Relaxed structures: Fe4GaAl3

In Fe4GaAl3, one Fe atom in 16 (next to 6 Al and 2 Ga) was replaced by Mn or Ni. All runs used one cell of 32 atoms, in which the atoms and the lattice relaxed.

Mn substituting for Fe (next to 6 Al and 2 Ga) in Fe4GaAl3 (Pmmm), 1 in 16, spin-polarized, relaxed in PBEsol:
{"group": "Fmm2", "cell": {"a": 8.061, "b": 11.425, "c": 16.122}, "sites": [["Al", "8c", 0, 0.1247, 0.4997], ["Al", "8c", 0, 0.127, 0.0021], ["Al", "16e", 0.2429, 0.1277, 0.3773], ["Al", "16e", 0.2493, 0.1244, 0.623], ["Fe", "4a", 0, 0, 0.127], ["Fe", "4a", 0, 0, 0.3731], ["Fe", "4a", 0, 0, 0.6263], ["Fe", "8b", 0.25, 0.25, 0.0008], ["Fe", "8b", 0.25, 0.25, 0.2495], ["Fe", "8c", 0, 0.244, 0.873], ["Fe", "8c", 0, 0.2489, 0.1264], ["Fe", "8d", 0.2474, 0, 0.9988], ["Fe", "8d", 0.2479, 0, 0.7515], ["Ga", "8c", 0, 0.1251, 0.2506], ["Ga", "8c", 0, 0.1266, 0.7471], ["Mn", "4a", 0, 0, 0.8733]]}

Ni substituting for Fe (next to 6 Al and 2 Ga) in Fe4GaAl3 (Pmmm), 1 in 16, spin-polarized, relaxed in PBEsol:
{"group": "Fmm2", "cell": {"a": 8.036, "b": 11.415, "c": 16.086}, "sites": [["Al", "8c", 0, 0.1251, 0.4999], ["Al", "8c", 0, 0.1267, 0.0009], ["Al", "16e", 0.2478, 0.1259, 0.3768], ["Al", "16e", 0.2497, 0.1248, 0.6229], ["Fe", "4a", 0, 0, 0.1257], ["Fe", "4a", 0, 0, 0.3734], ["Fe", "4a", 0, 0, 0.627], ["Fe", "8b", 0.25, 0.25, 0.2498], ["Fe", "8b", 0.25, 0.25, 0.4999], ["Fe", "8c", 0, 0.2491, 0.873], ["Fe", "8c", 0, 0.2499, 0.1269], ["Fe", "8d", 0.2492, 0, 0.2497], ["Fe", "8d", 0.2497, 0, 0.9999], ["Ga", "8c", 0, 0.1246, 0.7498], ["Ga", "8c", 0, 0.1246, 0.2499], ["Ni", "4a", 0, 0, 0.8755]]}
